Tetragonal Ti2Mn2Al3Ga from first principles

This crystal was modelled from TiMnAl2 (P4/mmm) by replacing 25% of the Al by Ga in an ordered pattern.

We optimised the atoms and lattice with plane-wave PBEsol, keeping the symmetry. For comparison we relaxed it with the machine-learned potential MACE-MPA-0 and r2SCAN.

Computing times, on virtual CPUs of a shared AMD EPYC server
Method | k-points | One run
PBEsol | 10×10×10 | 2.3 min on 1 CPU
r2SCAN | 10×10×10 | 2.8 min on 1 CPU
MACE-MPA-0 | n/a | under 1 s on 1 CPU
PBEsol+DMFT (w2dynamics) | 10×10×10 | not given
One run is the wall time to compute the 8-atom cell from scratch, at fixed geometry with those k-points, plus any analysis of its bands, orbitals and charges, which differs between methods. DMFT's k-points and times are for primitive cells, which can have fewer atoms, and one run covers its bands and all the iterations of its loop.

The formation energy's elemental references include antiferromagnetic fcc Mn. The density of states is a broadened average over interpolated bands, and can be 20% or more from the value at the Fermi level itself. The spins were started parallel, and another order may lie lower.

The crystal is tetragonal (I4mm). Its primitive cell in POSCAR format:
Ti2Mn2Al3Ga
1.0
-2.7584 2.7584 0
-2.7584 -2.7584 0
2.7584 0 7.4232
Ga Al Ti Mn
1 3 2 2
Direct
0.1346 0.6346 0.2692
0.6371 0.1371 0.2743
0.3637 0.8637 0.7274
0.8631 0.3631 0.7262
0.0009 0.0009 0.0019
0.5009 0.5009 0.0019
0.2498 0.2498 0.4996
0.7498 0.7498 0.4996

Property | PBEsol | MACE-MPA-0 | r2SCAN
Formation energy (eV/atom) | −0.319 | −0.353 | n/a
Spin moment per atom (μB) | 0.60 | n/a | 0.79
Volume per atom (Å³) | 14.12 | 14.83 | n/a
Bulk modulus (GPa) | 131 | 126 | n/a
Density of states within 0.4 eV of E_F (states/eV per atom) | 0.72 | n/a | 0.66
Shear modulus (GPa) | 80 | 69 | n/a
Debye temperature from elasticity (K) | 533 | 502 | n/a

It has no band gap in PBEsol, and the states at the Fermi level are mainly Ti d and Mn d. Dynamical mean-field theory (PBEsol+DMFT in w2dynamics; U = 6 eV and J = 0.76 eV on Mn d; U = 3.7 eV and J = 0.57 eV on Ti d) describes the paramagnet at 600 K. Such results depend on U and J. The paramagnet is a bad metal, in which d electrons of Mn scatter too strongly to form quasiparticles, so it has no mass enhancement. It has unscreened d moments of up to 2.4 μB.

At 0 K, PBEsol finds no imaginary vibration at the zone centre.